Relaxed structures: LaPdGa2Al4

In LaPdGa2Al4, one Pd atom in 4 was replaced by Cu or Au. All runs used one cell of 32 atoms, in which the atoms and the lattice relaxed.

LaPdGa2Al4 (P4/mmm), relaxed in PBEsol (VASP):
{"group": "P4/mmm", "cell": {"a": 4.269, "c": 8.151}, "sites": [["Al", "4i", 0, 0.5, 0.33], ["Ga", "2h", 0.5, 0.5, 0.1479], ["La", "1a", 0, 0, 0], ["Pd", "1b", 0, 0, 0.5]]}

Cu substituting for Pd in LaPdGa2Al4 (P4/mmm), 1 in 4, relaxed in r2SCAN (VASP):
{"group": "I4/mmm", "cell": {"a": 8.576, "c": 16.298}, "sites": [["Al", "16n", 0, 0.2478, 0.084], ["Al", "16n", 0, 0.2502, 0.4154], ["Cu", "2a", 0, 0, 0], ["Ga", "16m", 0.2498, 0.2498, 0.1752], ["La", "4d", 0, 0.5, 0.25], ["La", "4e", 0, 0, 0.2527], ["Pd", "2b", 0, 0, 0.5], ["Pd", "4c", 0, 0.5, 0]]}

Cu substituting for Pd in LaPdGa2Al4 (P4/mmm), 1 in 4, relaxed in PBEsol (VASP):
{"group": "I4/mmm", "cell": {"a": 8.535, "c": 16.221}, "sites": [["Al", "16n", 0, 0.2479, 0.0845], ["Al", "16n", 0, 0.2501, 0.4149], ["Cu", "2a", 0, 0, 0], ["Ga", "16m", 0.2499, 0.2499, 0.1757], ["La", "4d", 0, 0.5, 0.25], ["La", "4e", 0, 0, 0.2524], ["Pd", "2b", 0, 0, 0.5], ["Pd", "4c", 0, 0.5, 0]]}

Au substituting for Pd in LaPdGa2Al4 (P4/mmm), 1 in 4, relaxed in r2SCAN (VASP):
{"group": "I4/mmm", "cell": {"a": 8.612, "c": 16.359}, "sites": [["Al", "16n", 0, 0.2494, 0.4155], ["Al", "16n", 0, 0.2551, 0.0859], ["Au", "2a", 0, 0, 0], ["Ga", "16m", 0.2499, 0.2499, 0.3245], ["La", "4d", 0, 0.5, 0.25], ["La", "4e", 0, 0, 0.2517], ["Pd", "2b", 0, 0, 0.5], ["Pd", "4c", 0, 0.5, 0]]}

Au substituting for Pd in LaPdGa2Al4 (P4/mmm), 1 in 4, relaxed in PBEsol (VASP):
{"group": "I4/mmm", "cell": {"a": 8.57, "c": 16.273}, "sites": [["Al", "16n", 0, 0.2493, 0.415], ["Al", "16n", 0, 0.2552, 0.0866], ["Au", "2a", 0, 0, 0], ["Ga", "16m", 0.2498, 0.2498, 0.324], ["La", "4d", 0, 0.5, 0.25], ["La", "4e", 0, 0, 0.2513], ["Pd", "2b", 0, 0, 0.5], ["Pd", "4c", 0, 0.5, 0]]}
